Relaxed structures: NiAuMg2

Biaxial strain was applied to NiAuMg2 in the (110) plane. Positive strain is tensile. Indices refer to the conventional cell of the ordered crystal (P4/mmm). On the cubic axes of the simpler crystal in which Ni and Au aren't told apart, (110) is of the type {100}. The atoms and the rest of the lattice relaxed, so that the only stress is the imposed one.

NiAuMg2 (P4/mmm), relaxed in PBE (Quantum ESPRESSO):
{"group": "P4/mmm", "cell": {"a": 4.422, "c": 3.314}, "sites": [["Au", "1a", 0, 0, 0], ["Mg", "2e", 0, 0.5, 0.5], ["Ni", "1c", 0.5, 0.5, 0]]}

NiAuMg2 (P4/mmm), -1% biaxial strain in the (110) plane, relaxed in PBE (Quantum ESPRESSO):
{"group": "Cmmm", "cell": {"a": 6.189, "b": 6.36, "c": 3.283}, "sites": [["Au", "2a", 0, 0, 0], ["Mg", "4f", 0.25, 0.25, 0.5], ["Ni", "2b", 0, 0.5, 0]]}

NiAuMg2 (P4/mmm), -0.5% biaxial strain in the (110) plane, relaxed in PBE (Quantum ESPRESSO):
{"group": "Cmmm", "cell": {"a": 6.22, "b": 6.307, "c": 3.299}, "sites": [["Au", "2a", 0, 0, 0], ["Mg", "4f", 0.25, 0.25, 0.5], ["Ni", "2b", 0, 0.5, 0]]}

NiAuMg2 (P4/mmm), +0.5% biaxial strain in the (110) plane, relaxed in PBE (Quantum ESPRESSO):
{"group": "Cmmm", "cell": {"a": 6.201, "b": 6.283, "c": 3.332}, "sites": [["Au", "2a", 0, 0, 0], ["Mg", "4f", 0.25, 0.25, 0.5], ["Ni", "2b", 0, 0.5, 0]]}

NiAuMg2 (P4/mmm), +1% biaxial strain in the (110) plane, relaxed in PBE (Quantum ESPRESSO):
{"group": "Cmmm", "cell": {"a": 6.156, "b": 6.314, "c": 3.349}, "sites": [["Au", "2a", 0, 0, 0], ["Mg", "4f", 0.25, 0.25, 0.5], ["Ni", "2b", 0, 0.5, 0]]}

NiAuMg2 (P4/mmm), +1% biaxial strain in the (110) plane, other dimensions held, relaxed in PBE (Quantum ESPRESSO):
{"group": "Cmmm", "cell": {"a": 6.251, "b": 6.314, "c": 3.349}, "sites": [["Au", "2a", 0, 0, 0], ["Mg", "4f", 0.25, 0.25, 0.5], ["Ni", "2b", 0, 0.5, 0]]}
